Relaxed structures: Ba3SiO5

In Ba3SiO5, every O atom was replaced by S or Se. Each began in the structure of Ba3SiO5, and the atoms and the lattice relaxed within its symmetry.

Ba3SiO5 (I4/mcm), relaxed in mBEEF (VASP):
{"group": "I4/mcm", "cell": {"a": 7.351, "c": 11.298}, "sites": [["Ba", "4a", 0, 0, 0.25], ["Ba", "8h", 0.1845, 0.3155, 0.5], ["O", "4c", 0, 0, 0], ["O", "16l", 0.1259, 0.3741, 0.163], ["Si", "4b", 0, 0.5, 0.25]]}

Ba3SiS5 (I4/mcm), relaxed in PBEsol (our DFT code):
{"group": "I4/mcm", "cell": {"a": 8.337, "c": 13.368}, "sites": [["Ba", "4a", 0, 0, 0.25], ["Ba", "8h", 0.1646, 0.3354, 0.5], ["S", "4c", 0, 0, 0], ["S", "16l", 0.1422, 0.3578, 0.1536], ["Si", "4b", 0, 0.5, 0.25]]}

Ba3SiS5 (I4/mcm), relaxed in mBEEF (VASP):
{"group": "I4/mcm", "cell": {"a": 8.591, "c": 13.508}, "sites": [["Ba", "4a", 0, 0, 0.25], ["Ba", "8h", 0.1682, 0.3318, 0.5], ["S", "4c", 0, 0, 0], ["S", "16l", 0.1373, 0.3627, 0.1554], ["Si", "4b", 0, 0.5, 0.25]]}

Ba3SiS5 (I4/mcm), relaxed in r2SCAN+D3(BJ) (our DFT code):
{"group": "I4/mcm", "cell": {"a": 8.429, "c": 13.448}, "sites": [["Ba", "4a", 0, 0, 0.25], ["Ba", "8h", 0.1655, 0.3345, 0.5], ["S", "4c", 0, 0, 0], ["S", "16l", 0.1407, 0.3593, 0.1548], ["Si", "4b", 0, 0.5, 0.25]]}

Ba3SiSe5 (I4/mcm), relaxed in PBEsol (our DFT code):
{"group": "I4/mcm", "cell": {"a": 8.622, "c": 14.057}, "sites": [["Ba", "4a", 0, 0, 0.25], ["Ba", "8h", 0.1611, 0.3389, 0.5], ["Se", "4c", 0, 0, 0], ["Se", "16l", 0.146, 0.354, 0.1515], ["Si", "4b", 0, 0.5, 0.25]]}

Ba3SiSe5 (I4/mcm), relaxed in mBEEF (VASP):
{"group": "I4/mcm", "cell": {"a": 8.898, "c": 14.23}, "sites": [["Ba", "4a", 0, 0, 0.25], ["Ba", "8h", 0.1649, 0.3351, 0.5], ["Se", "4c", 0, 0, 0], ["Se", "16l", 0.1406, 0.3594, 0.1531], ["Si", "4b", 0, 0.5, 0.25]]}

Ba3SiSe5 (I4/mcm), relaxed in r2SCAN+D3(BJ) (our DFT code):
{"group": "I4/mcm", "cell": {"a": 8.721, "c": 14.132}, "sites": [["Ba", "4a", 0, 0, 0.25], ["Ba", "8h", 0.1623, 0.3377, 0.5], ["Se", "4c", 0, 0, 0], ["Se", "16l", 0.1443, 0.3557, 0.1526], ["Si", "4b", 0, 0.5, 0.25]]}
